Orthorhombic MoWSi2O8 from first principles

This crystal was modelled from MoSiO4 (Cmmm; itself made from SiO2 by substitution) by replacing 50% of the Mo by W in an ordered pattern.

PBEsol: plane-wave DFT (VASP), gave the structure
PET-OMat-S: machine-learned potential, relaxed for itself

Computing times, on virtual CPUs of a shared server
Method | k-points | One run
PBEsol (VASP) | 7×7×7 | 3 min on 4 CPUs
PET-OMat-S | n/a | under 1 s on 1 CPU
One run is the wall time to compute the 12-atom cell from scratch, at fixed geometry with those k-points, plus any analysis of its bands, orbitals and charges, which differs between methods.

The density of states is a broadened average over interpolated bands, and can be 20% or more from the value at the Fermi level itself. PBEsol often misses the gap of magnetic compounds like this one. The spins were started parallel, and another order may lie lower.

Orthorhombic, Immm (No. 71), with a = 5.376 Å, b = 6.357 Å, c = 6.569 Å
O 8m (0.247, 0, 0.269), 4h (1/2, 0.186, 0), 4g (0, 0.186, 0)
Si 4e (0.248, 0, 0)
W 2c (0, 0, 1/2)
Mo 2d (0, 1/2, 0)

Property | PBEsol | PET-OMat-S
Formation energy (eV/atom) | −2.347 | n/a
Spin moment per atom (μB) | 0.02 | n/a
Volume per atom (Å³) | 9.35 | 10.03
Bulk modulus (GPa) | n/a | 219
Density of states within 0.4 eV of E_F (states/eV per atom) | 0.27 | n/a

It has no band gap in PBEsol, and the states at the Fermi level are mainly Mo d and W d.

At 0 K, PET-OMat-S finds it unstable, with imaginary vibration at the zone centre (down to 45i cm⁻¹). Its PBEsol energy of mixing from MoSiO4 and WSiO4 in the Cmmm structure is −8 meV/atom.